Bi4Se4ICl3 (Pm)

This crystal was built from BiSeI (Pnma) by replacing 75% of the I by Cl in an ordered pattern.

Method
Structure relaxed by r2SCAN in the program VASP. Also run on that structure: the hybrid HSE06@PBE (GPAW). Relaxed separately: PBEsol (VASP).

Computing times, on virtual CPUs of a shared Intel Xeon server
Method | k-points | One run
r2SCAN (VASP) | 3×6×3 | not given
PBEsol (VASP) | 3×6×3 | not given
r2SCAN+SOC (VASP) | 3×6×3 | not given
HSE06@PBE (GPAW) | 2×4×2 | 3.1 min on 8 CPUs
One run is the wall time to compute the 12-atom cell from scratch, at fixed geometry with those k-points, plus any analysis of its bands, orbitals and charges, which differs between methods.

A machine-learned potential finds that this structure, once disturbed, distorts and gains at least 22 meV per atom. Spin-orbit coupling is left out of the properties listed below, though the crystal holds Bi and I. The formation energy's elemental references include the I2 molecule.

Structure
The crystal is monoclinic (Pm). Its primitive cell in extended XYZ format, in Å:
12
Lattice="7.8501 0 0.1469 0 4.0934 0 0.1849 0 11.8338" pbc="T T T"
Se 1.671 1.023 0.512
Se 2.349 3.07 6.219
Se 5.529 1.023 5.56
Se 6.541 3.07 11.756
Cl 3.623 1.023 9.142
Cl 0.434 3.07 3.306
Cl 4.363 3.07 2.748
I 7.614 1.023 8.578
Bi 1.184 3.07 10.482
Bi 7.027 1.023 1.789
Bi 4.819 3.07 7.413
Bi 3.056 1.023 4.378

Stability
At 0 K, the machine-learned potential MACE-MPA-0 finds a vibration that is very soft or unstable.

Properties
Property | r2SCAN | HSE06@PBE | PBEsol
Band gap (eV) | 1.78 | 2.14 | 1.27
Formation energy (eV/atom) | −0.702 | n/a | −0.623
Volume per atom (Å³) | 31.68 | n/a | 29.56
Harmonic-mean electron mass (m_e) | 0.411 | n/a | 0.333
Harmonic-mean hole mass (m_e) | 2.02 | n/a | n/a

In r2SCAN the gap is indirect; the valence edge is mainly Se p and I p; the conduction edge is mainly Bi p.